Relaxed structures: AgCuTl2S4

Biaxial strain was applied to AgCuTl2S4 in the (001) plane. Positive strain is tensile. The atoms and the rest of the lattice relaxed, so that the only stress is the imposed one.

AgCuTl2S4 (I-42m), relaxed in r2SCAN (our DFT code):
{"group": "I-42m", "cell": {"a": 5.822, "c": 11.294}, "sites": [["Ag", "2a", 0, 0, 0], ["Cu", "2b", 0, 0, 0.5], ["S", "8i", 0.2311, 0.2311, 0.6117], ["Tl", "4d", 0, 0.5, 0.25]]}

AgCuTl2S4 (I-42m), relaxed in PBEsol (our DFT code):
{"group": "I-42m", "cell": {"a": 5.769, "c": 11.19}, "sites": [["Ag", "2a", 0, 0, 0], ["Cu", "2b", 0, 0, 0.5], ["S", "8i", 0.2327, 0.2327, 0.6094], ["Tl", "4d", 0, 0.5, 0.25]]}

AgCuTl2S4 (I-42m), relaxed in SG4 (VASP):
{"group": "I-42m", "cell": {"a": 5.768, "c": 11.166}, "sites": [["Ag", "2a", 0, 0, 0], ["Cu", "2b", 0, 0, 0.5], ["S", "8i", 0.2329, 0.2329, 0.6098], ["Tl", "4d", 0, 0.5, 0.25]]}

AgCuTl2S4 (I-42m), relaxed in HSE06 (our DFT code):
{"group": "I-42m", "cell": {"a": 5.787, "c": 11.434}, "sites": [["Ag", "2a", 0, 0, 0], ["Cu", "2b", 0, 0, 0.5], ["S", "8i", 0.2331, 0.2331, 0.6167], ["Tl", "4d", 0, 0.5, 0.25]]}

AgCuTl2S4 (I-42m), relaxed in LDA (CP2K):
{"group": "I-42m", "cell": {"a": 5.724, "c": 11.145}, "sites": [["Ag", "2a", 0, 0, 0], ["Cu", "2b", 0, 0, 0.5], ["S", "8i", 0.2328, 0.2328, 0.6088], ["Tl", "4d", 0, 0.5, 0.25]]}

AgCuTl2S4 (I-42m), +1.2% biaxial strain in the (001) plane, relaxed in r2SCAN (our DFT code):
{"group": "I-42m", "cell": {"a": 5.892, "c": 11.084}, "sites": [["Ag", "2a", 0, 0, 0], ["Cu", "2b", 0, 0, 0.5], ["S", "8i", 0.2311, 0.2311, 0.6111], ["Tl", "4d", 0, 0.5, 0.25]]}

AgCuTl2S4 (I-42m), +1.2% biaxial strain in the (001) plane, relaxed in PBEsol (our DFT code):
{"group": "I-42m", "cell": {"a": 5.838, "c": 10.984}, "sites": [["Ag", "2a", 0, 0, 0], ["Cu", "2b", 0, 0, 0.5], ["S", "8i", 0.2327, 0.2327, 0.6087], ["Tl", "4d", 0, 0.5, 0.25]]}

AgCuTl2S4 (I-42m), +1.2% biaxial strain in the (001) plane, relaxed in HSE06 (our DFT code):
{"group": "I-42m", "cell": {"a": 5.856, "c": 11.244}, "sites": [["Ag", "2a", 0, 0, 0], ["Cu", "2b", 0, 0, 0.5], ["S", "8i", 0.2331, 0.2331, 0.6163], ["Tl", "4d", 0, 0.5, 0.25]]}

AgCuTl2S4 (I-42m), +2.4% biaxial strain in the (001) plane, relaxed in r2SCAN (our DFT code):
{"group": "I-42m", "cell": {"a": 5.962, "c": 10.872}, "sites": [["Ag", "2a", 0, 0, 0], ["Cu", "2b", 0, 0, 0.5], ["S", "8i", 0.231, 0.231, 0.6105], ["Tl", "4d", 0, 0.5, 0.25]]}

AgCuTl2S4 (I-42m), +2.4% biaxial strain in the (001) plane, relaxed in PBEsol (our DFT code):
{"group": "I-42m", "cell": {"a": 5.908, "c": 10.773}, "sites": [["Ag", "2a", 0, 0, 0], ["Cu", "2b", 0, 0, 0.5], ["S", "8i", 0.2327, 0.2327, 0.608], ["Tl", "4d", 0, 0.5, 0.25]]}

AgCuTl2S4 (I-42m), +2.4% biaxial strain in the (001) plane, relaxed in HSE06 (our DFT code):
{"group": "I-42m", "cell": {"a": 5.925, "c": 11.063}, "sites": [["Ag", "2a", 0, 0, 0], ["Cu", "2b", 0, 0, 0.5], ["S", "8i", 0.233, 0.233, 0.616], ["Tl", "4d", 0, 0.5, 0.25]]}

AgCuTl2S4 (I-42m), +3.6% biaxial strain in the (001) plane, relaxed in r2SCAN (our DFT code):
{"group": "I-42m", "cell": {"a": 6.032, "c": 10.655}, "sites": [["Ag", "2a", 0, 0, 0], ["Cu", "2b", 0, 0, 0.5], ["S", "8i", 0.231, 0.231, 0.6097], ["Tl", "4d", 0, 0.5, 0.25]]}

AgCuTl2S4 (I-42m), +3.6% biaxial strain in the (001) plane, relaxed in PBEsol (our DFT code):
{"group": "I-42m", "cell": {"a": 5.977, "c": 10.56}, "sites": [["Ag", "2a", 0, 0, 0], ["Cu", "2b", 0, 0, 0.5], ["S", "8i", 0.2327, 0.2327, 0.6073], ["Tl", "4d", 0, 0.5, 0.25]]}

AgCuTl2S4 (I-42m), +3.6% biaxial strain in the (001) plane, relaxed in SG4 (VASP):
{"group": "I-42m", "cell": {"a": 5.976, "c": 10.519}, "sites": [["Ag", "2a", 0, 0, 0], ["Cu", "2b", 0, 0, 0.5], ["S", "8i", 0.233, 0.233, 0.6076], ["Tl", "4d", 0, 0.5, 0.25]]}

AgCuTl2S4 (I-42m), +3.6% biaxial strain in the (001) plane, relaxed in HSE06 (our DFT code):
{"group": "I-42m", "cell": {"a": 5.995, "c": 10.849}, "sites": [["Ag", "2a", 0, 0, 0], ["Cu", "2b", 0, 0, 0.5], ["S", "8i", 0.2329, 0.2329, 0.615], ["Tl", "4d", 0, 0.5, 0.25]]}

AgCuTl2S4 (I-42m), +3.6% biaxial strain in the (001) plane, relaxed in LDA (CP2K):
{"group": "I-42m", "cell": {"a": 5.93, "c": 10.518}, "sites": [["Ag", "2a", 0, 0, 0], ["Cu", "2b", 0, 0, 0.5], ["S", "8i", 0.233, 0.233, 0.6067], ["Tl", "4d", 0, 0.5, 0.25]]}

AgCuTl2S4 (I-42m), +3.6% biaxial strain in the (001) plane, other dimensions held, relaxed in r2SCAN (our DFT code):
{"group": "I-42m", "cell": {"a": 6.032, "c": 11.293}, "sites": [["Ag", "2a", 0, 0, 0], ["Cu", "2b", 0, 0, 0.5], ["S", "8i", 0.2301, 0.2301, 0.6116], ["Tl", "4d", 0, 0.5, 0.25]]}

AgCuTl2S4 (I-42m), +3.6% biaxial strain in the (001) plane, other dimensions held, relaxed in PBEsol (our DFT code):
{"group": "I-42m", "cell": {"a": 5.977, "c": 11.19}, "sites": [["Ag", "2a", 0, 0, 0], ["Cu", "2b", 0, 0, 0.5], ["S", "8i", 0.2319, 0.2319, 0.6089], ["Tl", "4d", 0, 0.5, 0.25]]}

AgCuTl2S4 (I-42m), +3.6% biaxial strain in the (001) plane, other dimensions held, relaxed in HSE06 (our DFT code):
{"group": "I-42m", "cell": {"a": 5.995, "c": 11.435}, "sites": [["Ag", "2a", 0, 0, 0], ["Cu", "2b", 0, 0, 0.5], ["S", "8i", 0.2326, 0.2326, 0.6178], ["Tl", "4d", 0, 0.5, 0.25]]}
